Relaxed structures: ScTaSb2Cl2

Hydrostatic pressure was applied to ScTaSb2Cl2. The atoms and the lattice relaxed at each pressure.

ScTaSb2Cl2 (P2/m), at 2 GPa, relaxed in PBE+D3(BJ):
{"group": "P2/m", "cell": {"a": 6.395, "b": 3.112, "c": 6.642, "beta": 94.58}, "sites": [["Cl", "2m", 0.3336, 0, 0.2362], ["Sb", "2n", 0.1746, 0.5, 0.6847], ["Sc", "1a", 0, 0, 0], ["Ta", "1e", 0.5, 0.5, 0]]}

ScTaSb2Cl2 (P2/m), at 4 GPa, relaxed in PBE+D3(BJ):
{"group": "P2/m", "cell": {"a": 6.309, "b": 3.087, "c": 6.552, "beta": 94.24}, "sites": [["Cl", "2m", 0.3323, 0, 0.2406], ["Sb", "2n", 0.1755, 0.5, 0.6802], ["Sc", "1a", 0, 0, 0], ["Ta", "1e", 0.5, 0.5, 0]]}

ScTaSb2Cl2 (P2/m), at 6 GPa, relaxed in PBE+D3(BJ):
{"group": "P2/m", "cell": {"a": 6.234, "b": 3.066, "c": 6.485, "beta": 94.0}, "sites": [["Cl", "2m", 0.3314, 0, 0.244], ["Sb", "2n", 0.1761, 0.5, 0.6768], ["Sc", "1a", 0, 0, 0], ["Ta", "1e", 0.5, 0.5, 0]]}

ScTaSb2Cl2 (P2/m), at 8 GPa, relaxed in PBE+D3(BJ):
{"group": "P2/m", "cell": {"a": 6.165, "b": 3.047, "c": 6.432, "beta": 93.82}, "sites": [["Cl", "2m", 0.3308, 0, 0.2468], ["Sb", "2n", 0.1765, 0.5, 0.674], ["Sc", "1a", 0, 0, 0], ["Ta", "1e", 0.5, 0.5, 0]]}
